Relaxed structures: HfCoNiSi2

The Co and Ni atoms of HfCoNiSi2 were arranged in different patterns on the sites that they share. All patterns used one cell of 10 atoms with 4 of these sites, and the atoms and the lattice relaxed.

HfCoNiSi2 (P4/nmm), relaxed in PBEsol (VASP):
{"group": "P4/nmm", "origin": 2, "cell": {"a": 3.699, "c": 9.569}, "sites": [["Co", "2a", 0.25, 0.75, 0], ["Hf", "2c", 0.25, 0.25, 0.2452], ["Ni", "2b", 0.25, 0.75, 0.5], ["Si", "2c", 0.25, 0.25, 0.6316], ["Si", "2c", 0.25, 0.25, 0.8716]]}

HfCoNiSi2 (I-4m2), relaxed in PBEsol (VASP):
{"group": "I-4m2", "cell": {"a": 3.682, "c": 9.652}, "sites": [["Co", "2a", 0, 0, 0], ["Hf", "2d", 0, 0.5, 0.75], ["Ni", "2b", 0, 0, 0.5], ["Si", "4f", 0, 0.5, 0.1312]]}
